Trigonal Ga4BSb5 from first principles

This crystal was derived from Al4BAs5 (R3m; itself made from AlAs by substitution) by replacing As by Sb, then replacing Al by Ga.

How was it computed?
Structure relaxed by r2SCAN in a DFT program. Relaxed separately: PBEsol and the machine-learned potential SevenNet-0.

Computing times, on virtual CPUs of a shared AMD EPYC server
Method | k-points | One run
r2SCAN | 9×9×9 | 2 min on 2 CPUs
PBEsol | 9×9×9 | 2.3 min on 1 CPU
r2SCAN+SOC | 9×9×9 | 5.5 min on 6 CPUs
HSE06 | 9×9×9 | 4.2 min on 16 CPUs
SevenNet-0 | n/a | under 1 s on 1 CPU
One run is the wall time to compute the 10-atom cell from scratch, at fixed geometry with those k-points, plus any analysis of its bands, orbitals and charges, which differs between methods.

The hardness isn't simulated, but is estimated as 0.151 times the shear modulus, by Teter's empirical rule. In tests on known covalent crystals, that was typically within 20% of the measured hardness, and at times 50% off. It leaves out the hardening of real samples by alloying, dopants and other defects. The density of states is a broadened average over interpolated bands, and can be 20% or more from the value at the Fermi level itself.

Where are the atoms?
The crystal is trigonal (R3m). Its primitive cell in fractional coordinates:
a, b, c = 4.219, 4.219, 17.473 Å; α, β, γ = 96.93°, 90°, 60°
B 0.399 0.2021 0.8031
Ga 0.0035 0.993 0.9895
Ga 0.7964 0.4072 0.6108
Ga 0.1988 0.6024 0.4036
Ga 0.6012 0.7976 0.1965
Sb 0.3549 0.2901 0.9352
Sb 0.7454 0.5092 0.7638
Sb 0.1479 0.7043 0.5564
Sb 0.5503 0.8995 0.3492
Sb 0.9527 0.0947 0.142

What does the calculation predict?
Property | r2SCAN | PBEsol | SevenNet-0
Formation energy (eV/atom) | −0.022 | 0.076 | 0.061
Volume per atom (Å³) | 26.67 | 26.32 | 27.17
Bulk modulus (GPa) | n/a | 58 | 45
Vickers hardness estimate (GPa) | n/a | 5.1 | 2.2
Density of states at E_F (states/eV per atom) | 0.03 | 0.04 | n/a
Shear modulus (GPa) | n/a | 34 | 15
Debye temperature from elasticity (K) | n/a | 273 | 182
Highest phonon at Γ (cm⁻¹) | 550 | 535 | 453

It has no band gap in r2SCAN. It has none in HSE06 either.

What is known of its stability?
At 0 K, r2SCAN finds no imaginary vibration at the zone centre.